Orthorhombic Lu4FeGe8 from first principles

The starting structure is Materials Project mp-1222596.

Method
VASP relaxed the atoms and the lattice in PBE, with PBE PAW potentials (Fe_pv, Ge_d, Lu_3), a 520 eV cutoff, Gaussian smearing of 0.1 eV and 7×7×2 k-points along the computed cell's own vectors. The spins are collinear and spin–orbit coupling is left out, so no moment has an orbital part. An atom's moment is the part within a sphere round it, so the atoms' moments needn't add up to the cell's. In a test, such moments on V to Ni lay typically 0.2 to 0.4 μB from measured ordered moments. In a test, a search of spin orders like the one below ended with antiparallel spins for three in four known antiferromagnets, and with parallel ones for seven in eight ferromagnets.

Computing times, on virtual CPUs of a shared server
Method | k-points | Work | Runs | Total CPU time
PBE (VASP) | 7×7×2 | 1 cell of 13 atoms, relaxed | 7 | 13 h
A total includes any relaxation, mostly from another method's geometry, and further runs for band edges, spin states, other properties or references, whose cells and meshes can differ.

The PBE formation energy is against the pure elements, each relaxed by the same method, and has no fitted corrections. In a test on known compounds, such values lay typically 0.05 eV per atom from measured enthalpies, and over 0.18 in one case of ten. It doesn't show whether the crystal is stable against other compounds.

Results
Net spin moment of the 13-atom cell: PBE gives 0.93 μB
Formation energy: PBE gives −0.529 eV/atom
Volume: PBE gives 19.45 Å³ per atom

In PBE the state given has parallel spins, and no gap or one of under 0.1 eV. Its spins started with sizes of 3 μB on Fe. The crystal was first relaxed from a start with parallel spins, and two other patterns of signs were then tried at that geometry. The first state is the one given. The nearest other had antiparallel spins that cancel, and lay within 1 meV per atom of Fe of it, above or below. So small a difference leaves the true order open. The relaxation kept the symmetry of the atoms and their starting spins. Any distortions of under 0.02 Å were then averaged out.

Structure
The crystal is orthorhombic (Pmm2). Its 13-atom cell in fractional coordinates:
a, b, c = 3.977, 4.09, 15.544 Å; α, β, γ = 90°, 90°, 90°
Fe 0 0 0.3092
Ge 0 0 0.4574
Ge 0 0.5 0.9406
Ge 0.5 0.5 0.0542
Ge 0.5 0 0.5666
Ge 0 0.5 0.2379
Ge 0 0 0.7496
Ge 0.5 0 0.2357
Ge 0.5 0.5 0.7537
Lu 0 0 0.0984
Lu 0 0.5 0.6064
Lu 0.5 0.5 0.3967
Lu 0.5 0 0.8968

Spin moments in μB, in the same order of atoms:
PBE: 0.79 −0.01 0.01 0.00 0.00 0.00 0.00 0.00 0.01 0.00 0.01 0.00 0.01